Sr2Au4ZnGaIn2 (C222)

Sr2Au4ZnGaIn2 was derived from BaAu2ZnIn (I-4m2) by replacing 50% of the Zn by Ga in an ordered pattern, then replacing Ba by Sr.

Method
The DFT code relaxed the cell in PBEsol, with the DFT code's soft PAW datasets, plane waves to 420 eV, Gaussian smearing of 0.1 eV. A copy was also relaxed with the hybrid HSE06, the machine-learned potential MACE-MPA-0 and r2SCAN.

Computing times, on virtual CPUs of a shared AMD EPYC server
Method | k-points | One run
PBEsol | 6×5×6 | 86 s on 1 CPU
r2SCAN | 6×5×6 | 87 s on 1 CPU
HSE06 | 6×5×6 | 78 s on 8 CPUs
HISS | 6×5×6 | 85 s on 8 CPUs
MACE-MPA-0 | n/a | under 1 s on 1 CPU
One run is the wall time to compute the 10-atom cell from scratch, at fixed geometry with those k-points, plus any analysis of its bands, orbitals and charges, which differs between methods.

HSE06 tends to make a metal's bands too wide and its moments too large, so a GGA is often nearer to measurement. The density of states is a broadened average over interpolated bands, and can be 20% or more from the value at the Fermi level itself.

Structure
The crystal is orthorhombic (C222). Its primitive cell in fractional coordinates:
a, b, c = 6.121, 6.154, 6.747 Å; α, β, γ = 90°, 116.98°, 90°
Ga 0 0.25 0.5
Zn 0.5 0.75 0.5
In 0.5 0.25 0.5
In 0 0.75 0.5
Sr 0 0.9975 0
Sr 0.5 0.5025 0
Au 0.6156 0.0019 0.2265
Au 0.1109 0.4981 0.2265
Au 0.8891 0.4981 0.7735
Au 0.3844 0.0019 0.7735

Properties
Property | PBEsol | HSE06 | MACE-MPA-0 | r2SCAN
Formation energy (eV/atom) | −0.527 | −0.530 | −0.535 | −0.589
Volume per atom (Å³) | 22.65 | 23.56 | 23.95 | 23.21
Bulk modulus (GPa) | 72 | n/a | 53 | 70
Density of states at E_F (states/eV per atom) | 0.46 | 0.41 | n/a | 0.44
Shear modulus (GPa) | 13 | n/a | 14 | 13
Debye temperature from elasticity (K) | 139 | n/a | 142 | 138
Highest phonon at Γ (cm⁻¹) | 171 | n/a | 151 | 166

It has no band gap in PBEsol. It has none in HSE06 or HISS either.

Stability
At 0 K, PBEsol finds no imaginary vibration at the zone centre.